Relaxed structures: YZrHCl

In YZrHCl, one Y atom in 7 was replaced by Sc or Bi. All runs used one cell of 28 atoms, in which the atoms and the lattice relaxed.

YZrHCl (R3m), relaxed in r2SCAN (VASP):
{"group": "R3m", "cell": {"a": 3.537, "c": 22.161}, "sites": [["Cl", "3a", 0, 0, 0.3695], ["H", "3a", 0, 0, 0.5998], ["Y", "3a", 0, 0, 0.7896], ["Zr", "3a", 0, 0, 0.2412]]}

Sc substituting for Y in YZrHCl (R3m), 1 in 7, relaxed in r2SCAN (VASP):
{"group": "R3", "cell": {"a": 9.311, "c": 22.043}, "sites": [["Cl", "3a", 0, 0, 0.941], ["Cl", "9b", 0.0493, 0.8101, 0.6074], ["Cl", "9b", 0.1496, 0.4366, 0.9422], ["H", "3a", 0, 0, 0.1709], ["H", "9b", 0.0434, 0.8062, 0.8375], ["H", "9b", 0.1415, 0.4259, 0.1718], ["Sc", "3a", 0, 0, 0.3615], ["Y", "9b", 0.0506, 0.8097, 0.0278], ["Y", "9b", 0.1422, 0.426, 0.3604], ["Zr", "3a", 0, 0, 0.8129], ["Zr", "9b", 0.0474, 0.8165, 0.4768], ["Zr", "9b", 0.1459, 0.4273, 0.8139]]}

Sc substituting for Y in YZrHCl (R3m), 1 in 7, relaxed in PBEsol (GPAW):
{"group": "R3", "cell": {"a": 9.16, "c": 21.699}, "sites": [["Cl", "3a", 0, 0, 0.94], ["Cl", "9b", 0.0494, 0.81, 0.6064], ["Cl", "9b", 0.1497, 0.4367, 0.9411], ["H", "3a", 0, 0, 0.1723], ["H", "9b", 0.0415, 0.8042, 0.8384], ["H", "9b", 0.1415, 0.4251, 0.1731], ["Sc", "3a", 0, 0, 0.3599], ["Y", "9b", 0.0509, 0.8099, 0.0276], ["Y", "9b", 0.1423, 0.4262, 0.3602], ["Zr", "3a", 0, 0, 0.8134], ["Zr", "9b", 0.0479, 0.818, 0.4769], ["Zr", "9b", 0.1464, 0.4268, 0.8143]]}

Bi substituting for Y in YZrHCl (R3m), 1 in 7, relaxed in r2SCAN (VASP):
{"group": "R3", "cell": {"a": 9.239, "c": 22.55}, "sites": [["Bi", "3a", 0, 0, 0.6108], ["Cl", "3a", 0, 0, 0.0512], ["Cl", "9b", 0.0525, 0.2583, 0.7339], ["Cl", "9b", 0.1385, 0.7109, 0.0603], ["H", "3a", 0, 0, 0.8265], ["H", "9b", 0.0476, 0.232, 0.496], ["H", "9b", 0.1553, 0.7147, 0.8282], ["Y", "9b", 0.0498, 0.2481, 0.31], ["Y", "9b", 0.143, 0.7233, 0.64], ["Zr", "3a", 0, 0, 0.1999], ["Zr", "9b", 0.0522, 0.2368, 0.8545], ["Zr", "9b", 0.1335, 0.7192, 0.1809]]}

Bi substituting for Y in YZrHCl (R3m), 1 in 7, relaxed in PBEsol (GPAW):
{"group": "R3", "cell": {"a": 9.078, "c": 22.292}, "sites": [["Bi", "3a", 0, 0, 0.3883], ["Cl", "3a", 0, 0, 0.9497], ["Cl", "9b", 0.0452, 0.8063, 0.6052], ["Cl", "9b", 0.1296, 0.4096, 0.9318], ["H", "3a", 0, 0, 0.1741], ["H", "9b", 0.0486, 0.8263, 0.8405], ["H", "9b", 0.1492, 0.432, 0.1712], ["Y", "9b", 0.0576, 0.8079, 0.0267], ["Y", "9b", 0.1339, 0.4171, 0.3554], ["Zr", "3a", 0, 0, 0.7983], ["Zr", "9b", 0.0556, 0.8023, 0.4855], ["Zr", "9b", 0.1468, 0.428, 0.8135]]}
